Relaxed structures: Al6Ge5

The amount of Bi in Al6Ge5 was varied, by putting it in place of one Al atom in cells of 66, 44 and 22 atoms. In each cell the atoms and the lattice relaxed.

Bi substituting for Al in Al6Ge5 (R-3c), 2.78% Bi, relaxed in r2SCAN:
66
Lattice="-11.5674 0.0001 0.0623 5.7839 9.9283 -0.0222 0.0635 -0.0107 -11.7155" pbc="T T T"
Ge 0.09 6.601 -11.461
Al 2.401 5.826 -10.87
Ge 1.838 3.282 -10.791
Al -1.75 5.033 -10.831
Al -0.397 8.956 -10.787
Ge -3.703 6.802 -10.727
Al -6.224 7.532 -10.656
Ge 2.108 9.755 -10.741
Al -9.164 0.732 -10.609
Al -1.762 1.632 -10.583
Ge -5.712 9.906 -10.098
Ge -5.66 3.311 -9.511
Al -7.947 2.543 -8.918
Al -5.23 5.691 -8.858
Al -3.883 1.688 -8.844
Ge -2.016 3.537 -8.771
Ge 3.821 6.483 -8.847
Ge -1.668 9.895 -8.78
Al 0.66 4.228 -8.722
Al -2.258 7.328 -8.682
Al 1.857 8.226 -8.702
Ge 0.061 6.583 -8.074
Ge -5.652 9.653 -7.662
Al 3.961 8.325 -6.935
Al -3.348 9.109 -6.905
Ge -3.717 0.174 -6.787
Ge -9.23 3.15 -6.834
Ge -4.002 6.596 -6.807
Al -6.251 0.934 -6.712
Bi -0.386 2.291 -6.747
Al -3.423 4.056 -6.671
Al -7.454 5.031 -6.707
Ge -5.744 3.309 -6.092
Ge 0.024 6.559 -5.595
Al 1.909 4.985 -5.03
Al 0.523 8.952 -4.982
Al -2.307 5.875 -4.903
Ge 3.78 6.819 -4.891
Ge -1.98 9.74 -4.858
Al -9.652 1.616 -4.766
Al -5.269 7.585 -4.792
Al -2.378 0.809 -4.661
Ge -2.13 3.358 -4.575
Ge 0.003 0.043 -4.215
Ge -5.913 3.315 -3.619
Ge 1.978 3.475 -2.964
Al -6.268 5.705 -2.994
Al -7.666 1.69 -2.937
Ge -3.776 6.512 -2.898
Ge 1.711 9.896 -2.909
Al -3.697 2.573 -2.781
Al -0.546 4.231 -2.838
Al 2.304 7.352 -2.842
Al -1.812 8.228 -2.798
Ge -0.002 6.592 -2.219
Ge -0.006 0.026 -1.734
Al 0.46 2.393 -1.08
Al 3.481 9.168 -1.085
Ge -7.524 6.604 -0.959
Al -3.968 8.362 -1.046
Ge -7.784 0.153 -0.918
Ge -2.039 3.15 -0.909
Al -8.088 4.053 -0.894
Al -3.951 4.965 -0.861
Al -5.285 0.909 -0.83
Ge -5.758 3.32 -0.27

Bi substituting for Al in Al6Ge5 (R-3c), 2.78% Bi, relaxed in PBEsol:
66
Lattice="-11.5477 -0.0147 0.0633 5.7866 9.8866 -0.0446 0.0646 0.0152 -11.6707" pbc="T T T"
Ge 0.112 6.58 -11.44
Ge 1.843 3.294 -10.76
Al -1.723 5.023 -10.801
Al 2.419 5.837 -10.826
Ge -3.677 6.813 -10.7
Al -0.393 8.915 -10.746
Ge 2.13 9.713 -10.709
Al -9.147 0.73 -10.558
Al -1.764 1.67 -10.562
Al -6.209 7.532 -10.619
Ge 0.063 0.034 -10.104
Ge -5.61 3.311 -9.504
Al -7.897 2.569 -8.907
Al -3.859 1.693 -8.795
Al -5.201 5.684 -8.848
Ge 3.825 6.487 -8.817
Ge -1.655 9.864 -8.766
Ge -1.984 3.554 -8.742
Al 0.714 4.199 -8.668
Al -2.244 7.294 -8.656
Al 1.851 8.22 -8.669
Ge 0.078 6.551 -8.082
Ge -5.659 9.66 -7.635
Al 3.959 8.325 -6.899
Al -3.346 9.118 -6.899
Ge -9.162 3.109 -6.811
Ge -4.008 6.599 -6.806
Ge -3.729 0.201 -6.748
Al -6.276 0.931 -6.678
Al -3.431 4.055 -6.711
Al -7.413 5.037 -6.693
Bi -0.413 2.355 -6.646
Ge -5.733 3.298 -6.111
Ge 0.05 6.506 -5.595
Al 1.94 4.955 -5.029
Al 0.542 8.892 -4.991
Al -2.289 5.877 -4.933
Ge 3.786 6.826 -4.874
Ge -1.967 9.672 -4.855
Al -9.625 1.606 -4.762
Al -5.236 7.564 -4.787
Al -2.395 0.771 -4.63
Ge -2.224 3.337 -4.577
Ge 0.003 0.07 -4.204
Ge -5.923 3.297 -3.637
Ge 1.978 3.476 -2.964
Al -6.237 5.677 -2.991
Al -7.647 1.66 -2.924
Al -0.566 4.189 -2.891
Ge -3.736 6.471 -2.921
Ge 1.684 9.814 -2.907
Al 2.321 7.277 -2.831
Al -1.773 8.199 -2.795
Al -3.747 2.52 -2.73
Ge 0.007 6.533 -2.248
Ge -0.01 0.033 -1.717
Al 0.468 2.395 -1.077
Al -3.953 8.312 -1.065
Al 3.483 9.136 -1.096
Ge -7.474 6.558 -0.958
Ge -7.773 0.153 -0.899
Ge -2.04 3.127 -0.94
Al -8.068 4.011 -0.905
Al -3.932 4.964 -0.878
Al -5.272 0.872 -0.801
Ge -5.726 3.299 -0.317

Bi substituting for Al in Al6Ge5 (R-3c), 4.17% Bi, relaxed in r2SCAN:
44
Lattice="5.8724 3.3079 -7.846 -5.771 3.3045 -7.7734 -0.0467 6.6214 7.8131" pbc="T T T"
Ge 0.076 6.567 -14.039
Ge 0.15 6.335 -11.591
Al 2.48 5.809 -10.854
Al -1.817 5.015 -10.792
Bi -0.353 8.897 -10.629
Al 0.569 4.267 -8.737
Al 1.961 8.254 -8.749
Al -2.344 7.39 -8.582
Ge 0.062 6.661 -8.13
Ge 2.022 10.114 -6.881
Ge 2.064 3.194 -6.848
Ge -4.041 6.551 -6.813
Al -0.514 10.822 -6.795
Al -3.451 4.007 -6.698
Al 4.026 4.936 -6.728
Ge 0.096 6.662 -5.647
Al 1.879 5.039 -4.981
Al -2.193 5.865 -5.046
Al 0.495 9.034 -4.966
Ge -1.706 3.281 -4.877
Ge 3.793 6.841 -4.916
Ge -2.016 9.795 -4.861
Ge -3.474 6.485 -2.957
Ge 2.049 3.505 -2.927
Ge 1.802 9.916 -2.95
Al -0.498 4.257 -2.839
Al 2.358 7.375 -2.839
Al -1.676 8.355 -2.797
Ge 0.042 6.629 -2.239
Al 0.508 2.336 -1.109
Al -3.901 8.325 -1.092
Ge -2.009 3.138 -0.956
Al 3.504 9.184 -1.047
Ge -2.014 10.14 -0.93
Ge 3.655 6.65 -0.747
Ge -0.105 6.632 0.24
Al -1.897 5.054 0.902
Al -0.482 9.013 0.896
Al 2.098 5.845 1.065
Al 0.587 4.212 3.042
Al -2.342 7.326 2.994
Al 1.805 8.267 3.009
Ge -0.006 6.601 3.606
Ge -0.037 6.563 6.093

Bi substituting for Al in Al6Ge5 (R-3c), 4.17% Bi, relaxed in PBEsol:
44
Lattice="5.8995 3.36 -7.8239 -5.7583 3.3088 -7.7421 -0.0263 6.5228 7.7209" pbc="T T T"
Ge 0.091 6.614 -14.011
Ge 0.141 6.368 -11.548
Al 2.503 5.916 -10.825
Al -1.817 5.054 -10.723
Bi -0.38 8.93 -10.504
Al 0.612 4.296 -8.724
Al 2.008 8.28 -8.746
Al -2.323 7.318 -8.536
Ge 0.115 6.683 -8.133
Ge 2.123 3.199 -6.855
Ge 2.064 10.135 -6.9
Al -0.502 10.779 -6.873
Ge -4.042 6.463 -6.785
Al 4.061 4.982 -6.734
Al -3.439 3.92 -6.647
Ge 0.166 6.662 -5.648
Al -2.129 5.86 -5.072
Al 1.933 5.04 -4.97
Al 0.544 9.037 -4.996
Ge -1.669 3.272 -4.863
Ge 3.866 6.865 -4.926
Ge -1.98 9.763 -4.921
Ge -3.398 6.399 -2.966
Ge 1.863 9.913 -3.013
Ge 2.053 3.549 -2.917
Al 2.369 7.374 -2.942
Al -1.639 8.339 -2.86
Al -0.516 4.245 -2.829
Ge 0.067 6.615 -2.333
Al 0.528 2.307 -1.137
Al -3.829 8.244 -1.142
Al 3.591 9.178 -1.146
Ge -1.996 3.109 -0.964
Ge -1.969 10.099 -0.968
Ge 3.549 6.609 -0.794
Ge -0.074 6.59 0.149
Al -0.419 8.957 0.833
Al -1.856 5.021 0.876
Al 2.038 5.72 1.122
Al -2.3 7.236 2.925
Al 1.824 8.238 2.929
Al 0.616 4.079 3.071
Ge 0.054 6.513 3.48
Ge 0.027 6.443 5.976

Bi substituting for Al in Al6Ge5 (R-3c), 8.33% Bi, relaxed in r2SCAN:
22
Lattice="5.8808 3.3117 3.8183 -5.9739 3.2631 3.9974 -0.0892 -6.6088 3.9374" pbc="T T T"
Ge -0.011 -0.018 1.58
Ge -0.138 -0.236 4.039
Ge 1.721 -3.355 4.834
Ge 2.289 3.175 4.77
Al -2.056 -1.576 4.884
Ge -3.995 0.181 4.921
Al 5.273 0.925 4.865
Al 2.106 -0.78 4.972
Al -3.635 3.972 5.048
Al -1.848 -4.894 5.085
Bi -0.503 2.332 5.073
Al 3.562 -4.019 6.641
Al 1.89 4.99 6.648
Al -5.545 -0.98 6.794
Ge 3.776 -0.145 6.817
Ge -2.207 -3.075 6.921
Al 0.499 -2.431 6.925
Al 1.838 1.638 6.858
Al -2.529 0.702 7.025
Ge -2.332 3.293 7.151
Ge -0.081 -0.009 7.469
Ge -0.079 -0.064 9.965

Bi substituting for Al in Al6Ge5 (R-3c), 8.33% Bi, relaxed in PBEsol:
22
Lattice="5.8745 3.2723 3.7833 -5.9569 3.2114 3.9557 -0.0935 -6.5842 3.9549" pbc="T T T"
Ge -0.031 -0.022 1.519
Ge -0.154 -0.224 3.992
Ge 2.328 3.083 4.728
Ge 1.701 -3.377 4.83
Al 5.238 0.883 4.809
Al -2.041 -1.569 4.892
Ge -3.986 0.194 4.909
Al 2.039 -0.81 5.025
Al -3.636 3.877 4.97
Al -1.835 -4.853 5.076
Bi -0.519 2.322 5.109
Al 3.582 -4.005 6.595
Al 1.926 4.906 6.586
Al -5.521 -1.019 6.745
Ge 3.78 -0.175 6.776
Al 1.858 1.615 6.827
Ge -2.177 -3.059 6.92
Al 0.511 -2.508 6.935
Al -2.513 0.615 7.01
Ge -2.407 3.218 7.11
Ge -0.043 -0.059 7.38
Ge -0.036 -0.139 9.89
